Relaxed structures: Mg2Pd9In

In Mg2Pd9In, one In atom in 4 was replaced by Al, Ag or Sn. All runs used one cell of 48 atoms, in which the atoms and the lattice relaxed.

Mg2Pd9In (P4/mmm), relaxed in r2SCAN:
{"group": "P4/mmm", "cell": {"a": 3.978, "c": 11.729}, "sites": [["In", "1a", 0, 0, 0], ["Mg", "2g", 0, 0, 0.335], ["Pd", "1c", 0.5, 0.5, 0], ["Pd", "2e", 0, 0.5, 0.5], ["Pd", "2h", 0.5, 0.5, 0.336], ["Pd", "4i", 0, 0.5, 0.1704]]}

Mg2Pd9In (P4/mmm), relaxed in PBEsol:
{"group": "P4/mmm", "cell": {"a": 3.932, "c": 11.756}, "sites": [["In", "1a", 0, 0, 0], ["Mg", "2g", 0, 0, 0.335], ["Pd", "1c", 0.5, 0.5, 0], ["Pd", "2e", 0, 0.5, 0.5], ["Pd", "2h", 0.5, 0.5, 0.3358], ["Pd", "4i", 0, 0.5, 0.1703]]}

Mg2Pd9In (P4/mmm), relaxed in HSE06:
{"group": "P4/mmm", "cell": {"a": 3.995, "c": 11.698}, "sites": [["In", "1a", 0, 0, 0], ["Mg", "2g", 0, 0, 0.3348], ["Pd", "1c", 0.5, 0.5, 0], ["Pd", "2e", 0, 0.5, 0.5], ["Pd", "2h", 0.5, 0.5, 0.3361], ["Pd", "4i", 0, 0.5, 0.1697]]}

Al substituting for In in Mg2Pd9In (P4/mmm), 1 in 4, relaxed in r2SCAN:
{"group": "I4/mmm", "cell": {"a": 7.93, "c": 23.421}, "sites": [["Al", "2a", 0, 0, 0], ["In", "2b", 0, 0, 0.5], ["In", "4c", 0, 0.5, 0], ["Mg", "4e", 0, 0, 0.1679], ["Mg", "4e", 0, 0, 0.3332], ["Mg", "8g", 0, 0.5, 0.1666], ["Pd", "8h", 0.2442, 0.2442, 0], ["Pd", "16m", 0.2495, 0.2495, 0.1674], ["Pd", "16n", 0, 0.2452, 0.0837], ["Pd", "16n", 0, 0.2503, 0.2503], ["Pd", "16n", 0, 0.2509, 0.4158]]}

Al substituting for In in Mg2Pd9In (P4/mmm), 1 in 4, relaxed in PBEsol:
{"group": "I4/mmm", "cell": {"a": 7.845, "c": 23.45}, "sites": [["Al", "2a", 0, 0, 0], ["In", "2b", 0, 0, 0.5], ["In", "4c", 0, 0.5, 0], ["Mg", "4e", 0, 0, 0.1679], ["Mg", "4e", 0, 0, 0.3332], ["Mg", "8g", 0, 0.5, 0.1667], ["Pd", "8h", 0.2442, 0.2442, 0], ["Pd", "16m", 0.2496, 0.2496, 0.1673], ["Pd", "16n", 0, 0.2456, 0.0838], ["Pd", "16n", 0, 0.2502, 0.2502], ["Pd", "16n", 0, 0.2509, 0.4158]]}

Al substituting for In in Mg2Pd9In (P4/mmm), 1 in 4, relaxed in HSE06:
{"group": "I4/mmm", "cell": {"a": 7.964, "c": 23.369}, "sites": [["Al", "2a", 0, 0, 0], ["In", "2b", 0, 0, 0.5], ["In", "4c", 0, 0.5, 0], ["Mg", "4e", 0, 0, 0.1677], ["Mg", "4e", 0, 0, 0.3333], ["Mg", "8g", 0, 0.5, 0.1665], ["Pd", "8h", 0.2448, 0.2448, 0], ["Pd", "16m", 0.2493, 0.2493, 0.1674], ["Pd", "16n", 0, 0.2451, 0.0832], ["Pd", "16n", 0, 0.2502, 0.2503], ["Pd", "16n", 0, 0.251, 0.4161]]}

Ag substituting for In in Mg2Pd9In (P4/mmm), 1 in 4, relaxed in r2SCAN:
{"group": "I4/mmm", "cell": {"a": 7.894, "c": 23.751}, "sites": [["Ag", "2a", 0, 0, 0], ["In", "2b", 0, 0, 0.5], ["In", "4c", 0, 0.5, 0], ["Mg", "4e", 0, 0, 0.1676], ["Mg", "4e", 0, 0, 0.3325], ["Mg", "8g", 0, 0.5, 0.1675], ["Pd", "8h", 0.2495, 0.2495, 0.5], ["Pd", "16m", 0.2498, 0.2498, 0.168], ["Pd", "16n", 0, 0.2499, 0.2502], ["Pd", "16n", 0, 0.25, 0.0853], ["Pd", "16n", 0, 0.2504, 0.4148]]}

Ag substituting for In in Mg2Pd9In (P4/mmm), 1 in 4, relaxed in PBEsol:
{"group": "I4/mmm", "cell": {"a": 7.843, "c": 23.562}, "sites": [["Ag", "2a", 0, 0, 0], ["In", "2b", 0, 0, 0.5], ["In", "4c", 0, 0.5, 0], ["Mg", "4e", 0, 0, 0.1675], ["Mg", "4e", 0, 0, 0.3326], ["Mg", "8g", 0, 0.5, 0.1674], ["Pd", "8h", 0.2499, 0.2499, 0], ["Pd", "16m", 0.2498, 0.2498, 0.1678], ["Pd", "16n", 0, 0.2494, 0.085], ["Pd", "16n", 0, 0.2499, 0.2501], ["Pd", "16n", 0, 0.2505, 0.415]]}

Ag substituting for In in Mg2Pd9In (P4/mmm), 1 in 4, relaxed in HSE06:
{"group": "I4/mmm", "cell": {"a": 7.946, "c": 23.6}, "sites": [["Ag", "2a", 0, 0, 0], ["In", "2b", 0, 0, 0.5], ["In", "4c", 0, 0.5, 0], ["Mg", "4e", 0, 0, 0.1675], ["Mg", "4e", 0, 0, 0.3324], ["Mg", "8g", 0, 0.5, 0.1675], ["Pd", "8h", 0.249, 0.249, 0.5], ["Pd", "16m", 0.2498, 0.2498, 0.1681], ["Pd", "16n", 0, 0.2499, 0.2502], ["Pd", "16n", 0, 0.2502, 0.415], ["Pd", "16n", 0, 0.2507, 0.0853]]}

Sn substituting for In in Mg2Pd9In (P4/mmm), 1 in 4, relaxed in r2SCAN:
{"group": "I4/mmm", "cell": {"a": 7.943, "c": 23.537}, "sites": [["In", "2b", 0, 0, 0.5], ["In", "4c", 0, 0.5, 0], ["Mg", "4e", 0, 0, 0.168], ["Mg", "4e", 0, 0, 0.3324], ["Mg", "8g", 0, 0.5, 0.1673], ["Pd", "8h", 0.2492, 0.2492, 0], ["Pd", "16m", 0.25, 0.25, 0.3321], ["Pd", "16n", 0, 0.2493, 0.0851], ["Pd", "16n", 0, 0.2501, 0.4149], ["Pd", "16n", 0, 0.2502, 0.2501], ["Sn", "2a", 0, 0, 0]]}

Sn substituting for In in Mg2Pd9In (P4/mmm), 1 in 4, relaxed in PBEsol:
{"group": "I4/mmm", "cell": {"a": 7.861, "c": 23.54}, "sites": [["In", "2b", 0, 0, 0.5], ["In", "4c", 0, 0.5, 0], ["Mg", "4e", 0, 0, 0.1679], ["Mg", "4e", 0, 0, 0.3325], ["Mg", "8g", 0, 0.5, 0.1674], ["Pd", "8h", 0.249, 0.249, 0], ["Pd", "16m", 0.2499, 0.2499, 0.3321], ["Pd", "16n", 0, 0.2494, 0.0851], ["Pd", "16n", 0, 0.25, 0.415], ["Pd", "16n", 0, 0.2502, 0.25], ["Sn", "2a", 0, 0, 0]]}

Sn substituting for In in Mg2Pd9In (P4/mmm), 1 in 4, relaxed in HSE06:
{"group": "I4/mmm", "cell": {"a": 8.021, "c": 23.217}, "sites": [["In", "2b", 0, 0, 0.5], ["In", "4c", 0, 0.5, 0], ["Mg", "4e", 0, 0, 0.1679], ["Mg", "4e", 0, 0, 0.3326], ["Mg", "8g", 0, 0.5, 0.1672], ["Pd", "8h", 0.2498, 0.2498, 0], ["Pd", "16m", 0.2495, 0.2495, 0.1679], ["Pd", "16n", 0, 0.2487, 0.0843], ["Pd", "16n", 0, 0.2502, 0.2501], ["Pd", "16n", 0, 0.2503, 0.4151], ["Sn", "2a", 0, 0, 0]]}
